Relaxed structures: Si2CGe

In Si2CGe, every Si atom was replaced by Sn or Pb. Each began in the structure of Si2CGe, and the atoms and the lattice relaxed within its symmetry.

Si2CGe (P3m1), relaxed in PBEsol (GPAW):
{"group": "P3m1", "cell": {"a": 3.423, "c": 5.957}, "sites": [["C", "1b", "1/3", "2/3", 0.6254], ["Ge", "1c", "2/3", "1/3", 0.1388], ["Si", "1b", "1/3", "2/3", 0.9463], ["Si", "1c", "2/3", "1/3", 0.5395]]}

Sn2CGe (P3m1), relaxed in PBEsol (GPAW):
{"group": "P3m1", "cell": {"a": 3.879, "c": 6.643}, "sites": [["C", "1b", "1/3", "2/3", 0.6245], ["Ge", "1c", "2/3", "1/3", 0.1357], ["Sn", "1b", "1/3", "2/3", 0.956], ["Sn", "1c", "2/3", "1/3", 0.5338]]}

Pb2CGe (P3m1), relaxed in PBEsol (GPAW):
{"group": "P3m1", "cell": {"a": 4.029, "c": 6.943}, "sites": [["C", "1b", "1/3", "2/3", 0.6245], ["Ge", "1c", "2/3", "1/3", 0.1367], ["Pb", "1b", "1/3", "2/3", 0.9547], ["Pb", "1c", "2/3", "1/3", 0.5341]]}
